Relaxed structures: MgMn4S6

In MgMn4S6, every Mn atom was replaced by Fe or Ni. Each began in the structure of MgMn4S6, and the atoms and the lattice relaxed within its symmetry.

MgMn4S6 (R-3), spin-polarized, relaxed in r2SCAN (VASP):
{"group": "R-3", "cell": {"a": 6.133, "c": 17.821}, "sites": [["Mg", "3b", 0, 0, 0.5], ["Mn", "6c", 0, 0, 0.1589], ["Mn", "6c", 0, 0, 0.3331], ["S", "18f", 0.0048, 0.3244, 0.7538]]}

MgNi4S6 (R-3), relaxed in r2SCAN (VASP):
{"group": "R-3", "cell": {"a": 5.873, "c": 16.193}, "sites": [["Mg", "3b", 0, 0, 0.5], ["Ni", "6c", 0, 0, 0.1576], ["Ni", "6c", 0, 0, 0.3362], ["S", "18f", 0.0108, 0.6939, 0.7494]]}
